Computed properties of Rh4PdGa5 (P4/mmm)

The starting structure is a calculated one from the Alexandria database (agm003644645).

How was it computed?
The geometry is from PBEsol (GPAW, 500 eV cutoff) under symmetry constraints. Values from the machine-learned potential PET-OMat-S follow a separate relaxation.

Computing times, on virtual CPUs of a shared Intel Xeon server
Method | k-points | One run
PBEsol (GPAW) | 10×10×2 | 1.8 min on 2 CPUs
r2SCAN (VASP) | 10×10×2 | not given
mBEEF (VASP) | 10×10×2 | not given
PET-OMat-S | n/a | under 1 s on 1 CPU
One run is the wall time to compute the 10-atom cell from scratch, at fixed geometry with those k-points, plus any analysis of its bands, orbitals and charges, which differs between methods.

The density of states is a broadened average over interpolated bands, and can be 20% or more from the value at the Fermi level itself.

What does the calculation predict?
Property | PBEsol | PET-OMat-S
Formation energy (eV/atom) | −0.696 | −0.634
Volume per atom (Å³) | 13.73 | 14.26
Bulk modulus (GPa) | 199 | 164
Density of states at E_F (states/eV per atom) | 0.35 | n/a
Shear modulus (GPa) | 59 | 52
Debye temperature from elasticity (K) | 332 | 313
Highest phonon at Γ (cm⁻¹) | 244 | 227

It has no band gap in PBEsol.

What is known of its stability?
At 0 K, PBEsol finds no imaginary vibration at the zone centre.

Where are the atoms?
data_Rh4PdGa5
_symmetry_space_group_name_H-M 'P4/mmm'
_symmetry_Int_Tables_number 123
_cell_length_a 2.968
_cell_length_b 2.968
_cell_length_c 15.583
_cell_angle_alpha 90
_cell_angle_beta 90
_cell_angle_gamma 90
loop_
_atom_site_label
_atom_site_fract_x
_atom_site_fract_y
_atom_site_fract_z
Ga1 0.5 0.5 0.5
Ga2 0.5 0.5 0.1054
Ga3 0.5 0.5 0.3034
Rh1 0 0 0.2059
Rh2 0 0 0.4026
Pd1 0 0 0